Relaxed structures: Fe3PtPdNi7

The Pd and Pt atoms of Fe3PtPdNi7 were arranged in different patterns on the sites that they share. All patterns used one cell of 24 atoms with 4 of these sites, and the atoms and the lattice relaxed.

Fe3PtPdNi7 (Pmm2), spin-polarized, relaxed in r2SCAN:
{"group": "Pmm2", "cell": {"a": 3.604, "b": 3.615, "c": 10.812}, "sites": [["Fe", "1a", 0, 0, 0.3431], ["Fe", "1a", 0, 0, 0.6574], ["Fe", "1a", 0, 0, 0.9994], ["Ni", "1b", 0, 0.5, 0.5005], ["Ni", "1c", 0.5, 0, 0.1711], ["Ni", "1c", 0.5, 0, 0.5004], ["Ni", "1c", 0.5, 0, 0.8286], ["Ni", "1d", 0.5, 0.5, 0.3415], ["Ni", "1d", 0.5, 0.5, 0.6587], ["Ni", "1d", 0.5, 0.5, 0.9998], ["Pd", "1b", 0, 0.5, 0.8288], ["Pt", "1b", 0, 0.5, 0.1707]]}

Fe3PtPdNi7 (Pmm2), spin-polarized, relaxed in PBEsol:
{"group": "Pmm2", "cell": {"a": 3.578, "b": 3.596, "c": 10.695}, "sites": [["Fe", "1a", 0, 0, 0.3433], ["Fe", "1a", 0, 0, 0.6574], ["Fe", "1a", 0, 0, 0.9993], ["Ni", "1b", 0, 0.5, 0.5005], ["Ni", "1c", 0.5, 0, 0.1711], ["Ni", "1c", 0.5, 0, 0.5005], ["Ni", "1c", 0.5, 0, 0.8285], ["Ni", "1d", 0.5, 0.5, 0.3419], ["Ni", "1d", 0.5, 0.5, 0.6585], ["Ni", "1d", 0.5, 0.5, 0.9996], ["Pd", "1b", 0, 0.5, 0.8287], ["Pt", "1b", 0, 0.5, 0.1708]]}

Fe3PtPdNi7 (Fmmm), Fmmm order with 100% unlike pairs, spin-polarized, relaxed in PBEsol:
{"group": "Fmmm", "cell": {"a": 7.157, "b": 7.191, "c": 21.402}, "sites": [["Fe", "8c", 0, 0.25, 0.25], ["Fe", "16m", 0, 0.2499, 0.0785], ["Ni", "4a", 0, 0, 0], ["Ni", "4b", 0, 0, 0.5], ["Ni", "8d", 0.25, 0, 0.25], ["Ni", "8e", 0.25, 0.25, 0], ["Ni", "16j", 0.25, 0.25, 0.1644], ["Ni", "16n", 0.2496, 0, 0.4208], ["Pd", "8i", 0, 0, 0.1643], ["Pt", "8i", 0, 0, 0.3353]]}

Fe3PtPdNi7 (Fmmm), Fmmm order with 80% unlike pairs, spin-polarized, relaxed in r2SCAN:
{"group": "Fmmm", "cell": {"a": 7.205, "b": 7.227, "c": 21.636}, "sites": [["Fe", "8h", 0, 0.25, 0.5], ["Fe", "16m", 0, 0.2498, 0.3286], ["Ni", "8f", 0.25, 0.25, 0.25], ["Ni", "8g", 0.2499, 0, 0], ["Ni", "8i", 0, 0, 0.2504], ["Ni", "16j", 0.25, 0.25, 0.0856], ["Ni", "16n", 0.2499, 0, 0.1708], ["Pd", "8i", 0, 0, 0.4147], ["Pt", "8i", 0, 0, 0.0858]]}

Fe3PtPdNi7 (Fmmm), Fmmm order with 80% unlike pairs, spin-polarized, relaxed in PBEsol:
{"group": "Fmmm", "cell": {"a": 7.155, "b": 7.191, "c": 21.411}, "sites": [["Fe", "8h", 0, 0.2498, 0.5], ["Fe", "16m", 0, 0.2498, 0.3285], ["Ni", "8f", 0.25, 0.25, 0.25], ["Ni", "8g", 0.2495, 0, 0], ["Ni", "8i", 0, 0, 0.2504], ["Ni", "16j", 0.25, 0.25, 0.0856], ["Ni", "16n", 0.2498, 0, 0.1709], ["Pd", "8i", 0, 0, 0.4147], ["Pt", "8i", 0, 0, 0.0858]]}
